Relaxed structures: CrVO4

Films of CrVO4 with (110) faces were cut to different thicknesses. Each has the bulk's composition, and bare surfaces. The in-plane lattice was held at the bulk's, and all atoms relaxed.

The (110) surface of CrVO4 (Cmcm), 4.6 Å film, spin-polarized, relaxed in PBE (Quantum ESPRESSO):
12
Lattice="6.0993 0 0 0 5.0194 0 0 0 16.2889" pbc="T T F"
O 3.15 0.245 7.057
O 5.999 0.245 7.057
O 1.525 2.865 7.234
O 4.574 2.878 7.332
V 4.574 4.642 7.805
Cr 0 1.918 8.144
Cr 3.05 1.918 8.144
V 1.525 4.214 8.484
O 1.525 0.958 8.957
O 4.574 0.971 9.055
O 0.101 3.591 9.232
O 2.949 3.591 9.232

The (110) surface of CrVO4 (Cmcm), 9.3 Å film, spin-polarized, relaxed in PBE (Quantum ESPRESSO):
24
Lattice="6.0993 0 0 0 5.0194 0 0 0 20.9345" pbc="T T F"
V 4.574 4.523 6.678
O 3.207 0.432 6.994
O 5.942 0.432 6.994
O 1.525 2.526 7.18
O 4.574 2.815 7.181
Cr 0.083 1.967 8.111
Cr 2.967 1.967 8.111
O 1.525 1.044 9.158
O 4.574 1.372 9.306
O 0.191 3.556 9.265
O 2.859 3.556 9.265
V 1.525 4.387 9.841
V 4.574 1.368 11.094
O 1.525 4.383 11.629
O 3.24 2.199 11.67
O 5.909 2.199 11.67
O 4.574 4.711 11.777
Cr 3.132 3.787 12.824
Cr 6.017 3.787 12.824
O 1.525 2.94 13.754
O 4.574 3.229 13.755
O 0.158 0.304 13.941
O 2.892 0.304 13.941
V 1.525 1.232 14.256

The (110) surface of CrVO4 (Cmcm), 13.9 Å film, spin-polarized, relaxed in PBE (Quantum ESPRESSO):
36
Lattice="6.0993 0 0 0 5.0194 0 0 0 25.5801" pbc="T T F"
V 4.574 4.522 6.679
O 3.208 0.431 6.998
O 5.941 0.431 6.998
O 1.525 2.524 7.181
O 4.574 2.813 7.178
Cr 0.078 1.967 8.113
Cr 2.972 1.967 8.113
O 1.525 1.053 9.159
O 4.574 1.391 9.325
O 0.188 3.567 9.255
O 2.861 3.567 9.255
V 1.525 4.394 9.82
V 4.574 1.387 11.126
O 1.525 4.406 11.62
O 3.255 2.233 11.7
O 5.894 2.233 11.7
O 4.574 4.73 11.822
Cr 0 3.837 12.79
Cr 3.05 3.837 12.79
O 1.525 2.943 13.758
O 0.205 0.421 13.88
O 2.845 0.421 13.88
O 4.574 3.267 13.96
V 1.525 1.266 14.454
V 4.574 3.28 15.76
O 1.525 1.263 16.255
O 3.238 4.106 16.325
O 5.911 4.106 16.325
O 4.574 1.6 16.421
Cr 3.127 0.686 17.468
Cr 6.021 0.686 17.468
O 4.574 0.13 18.399
O 1.525 4.86 18.402
O 0.159 2.223 18.582
O 2.891 2.223 18.582
V 1.525 3.152 18.901
